Relaxed structures: Co5Cu2

In Co5Cu2, every Co atom was replaced by Ni or Rh. Each began in the structure of Co5Cu2, and the atoms and the lattice relaxed within its symmetry.

Co5Cu2 (Immm), spin-polarized, relaxed in PBEsol:
{"group": "Immm", "cell": {"a": 2.466, "b": 3.506, "c": 17.248}, "sites": [["Co", "2c", 0, 0, 0.5], ["Co", "4i", 0, 0, 0.07], ["Co", "4i", 0, 0, 0.2161], ["Cu", "4i", 0, 0, 0.3578]]}

Ni5Cu2 (Immm), spin-polarized, relaxed in PBEsol:
{"group": "Immm", "cell": {"a": 2.464, "b": 3.489, "c": 17.285}, "sites": [["Cu", "4i", 0, 0, 0.3573], ["Ni", "2c", 0, 0, 0.5], ["Ni", "4i", 0, 0, 0.0699], ["Ni", "4i", 0, 0, 0.2151]]}

Rh5Cu2 (Immm), relaxed in PBEsol:
{"group": "Immm", "cell": {"a": 2.67, "b": 3.707, "c": 18.379}, "sites": [["Cu", "4i", 0, 0, 0.3568], ["Rh", "2c", 0, 0, 0.5], ["Rh", "4i", 0, 0, 0.0724], ["Rh", "4i", 0, 0, 0.2147]]}

Rh5Cu2 (Immm), held on the lattice of Co5Cu2, relaxed in r2SCAN:
{"group": "Immm", "cell": {"a": 2.464, "b": 3.599, "c": 17.335}, "sites": [["Cu", "4i", 0, 0, 0.3567], ["Rh", "2c", 0, 0, 0.5], ["Rh", "4i", 0, 0, 0.0732], ["Rh", "4i", 0, 0, 0.2143]]}

Rh5Cu2 (Immm), held on the lattice of Co5Cu2, relaxed in PBEsol:
{"group": "Immm", "cell": {"a": 2.466, "b": 3.506, "c": 17.248}, "sites": [["Cu", "4i", 0, 0, 0.3566], ["Rh", "2c", 0, 0, 0.5], ["Rh", "4i", 0, 0, 0.0734], ["Rh", "4i", 0, 0, 0.2141]]}
